Magnetic moments of SmYFe6 (R3m)

The starting structure is Materials Project mp-1219057.

VASP relaxed the atoms and the lattice in PBE, with PBE PAW potentials (Fe_pv, Y_sv, Sm_3), a 520 eV cutoff, Gaussian smearing of 0.1 eV and 6×6×6 k-points along the computed cell's own vectors. The spins are collinear and spin–orbit coupling is left out, so no moment has an orbital part. An atom's moment is the part within a sphere round it, so the atoms' moments needn't add up to the cell's. In a test, such moments on V to Ni lay typically 0.2 to 0.4 μB from measured ordered moments.

Computing times, on virtual CPUs of a shared Intel Xeon server
Method | k-points | Work | Runs | Total CPU time
PBE (VASP) | 6×6×6 | 1 cell of 24 atoms, relaxed | 2 | 8.6 h
A total includes any relaxation, mostly from another method's geometry, and further runs for band edges, spin states, other properties or references, whose cells and meshes can differ.

The 4f electrons of Sm are frozen in the core, as in Sm³⁺, so no computed moment includes theirs. By Hund's rules the free ion has 0.71 μB, from spin and orbit together, and a crystal's field can lower that. The PBE formation energy is against the pure elements, each relaxed by the same method, and has no fitted corrections. In a test on known compounds, such values lay typically 0.05 eV per atom from measured enthalpies, and over 0.18 in one case of ten. It doesn't show whether the crystal is stable against other compounds.

The crystal is trigonal, R3m (No. 160, hexagonal axes), with a = 5.127 Å, c = 49.101 Å. These and the sites are of the conventional cell, and the computed one has 24 atoms.

Element | Site | Position | Spin moment in PBE, without the 4f electrons of Sm (μB)
Fe | 9b | 0.3306, 0.1653, 0.2065 | 2.25
Fe | 9b | 0.5011, 0.0022, 0.0405 | 2.24
Fe | 9b | 0.1653, 0.3306, 0.2935 | 2.25
Fe | 9b | 0.3351, 0.1675, 0.1263 | 2.20
Fe | 3a | 0, 0, 0.6666 | 2.37
Fe | 3a | 0, 0, 0.1661 | 2.36
Fe | 3a | 0, 0, 0.8334 | 2.37
Fe | 3a | 0, 0, 0.3339 | 2.38
Fe | 3a | 0, 0, 0.2499 | 2.08
Fe | 3a | 0, 0, 0.7504 | 2.03
Y | 3a | 0, 0, 0.4293 | −0.50
Y | 3a | 0, 0, 0.0002 | −0.39
Y | 3a | 0, 0, 0.4995 | −0.39
Sm | 3a | 0, 0, 0.5706 | −0.38
Sm | 3a | 0, 0, 0.0710 | −0.38
Sm | 3a | 0, 0, 0.9292 | −0.38

Property | Method and value
Net spin moment of the 24-atom cell, without the 4f electrons of Sm | PBE gives 36.49 μB
Formation energy | PBE gives −0.027 eV/atom
Volume | PBE gives 15.52 Å³ per atom

In PBE the state given has antiparallel spins that don't cancel, and no gap or one of under 0.1 eV. Its spins started with sizes of 3 μB on Fe. The crystal was relaxed from a start with parallel spins. No other order was tried, so the true one is left open. The relaxation kept the symmetry of the atoms and their starting spins. Any distortions of under 0.02 Å were then averaged out.